Relaxed structures: GaS

In GaS, every Ga atom was replaced by B, Al or In. Each began in the structure of GaS, and the atoms and the lattice relaxed within its symmetry.

GaS (R-3m), relaxed in r2SCAN+rVV10 (VASP):
{"group": "R-3m", "cell": {"a": 3.589, "c": 23.225}, "sites": [["Ga", "6c", 0, 0, 0.0524], ["S", "6c", 0, 0, 0.2349]]}

AlS (R-3m), relaxed in rev-vdW-DF2 (VASP) (doubtful: two programs disagree under rev-vdW-DF2):
{"group": "R-3m", "cell": {"a": 3.581, "c": 23.62}, "sites": [["Al", "6c", 0, 0, 0.0547], ["S", "6c", 0, 0, 0.2336]]}

InS (R-3m), relaxed in r2SCAN+rVV10 (VASP):
{"group": "R-3m", "cell": {"a": 3.874, "c": 24.405}, "sites": [["In", "6c", 0, 0, 0.0572], ["S", "6c", 0, 0, 0.2283]]}

AlS (R-3m), held on the lattice of GaS, relaxed in r2SCAN+rVV10 (VASP):
{"group": "R-3m", "cell": {"a": 3.589, "c": 23.223}, "sites": [["Al", "6c", 0, 0, 0.0554], ["S", "6c", 0, 0, 0.2337]]}

AlS (R-3m), held on the lattice of GaS, relaxed in rev-vdW-DF2 (VASP):
{"group": "R-3m", "cell": {"a": 3.613, "c": 23.232}, "sites": [["Al", "6c", 0, 0, 0.0554], ["S", "6c", 0, 0, 0.233]]}
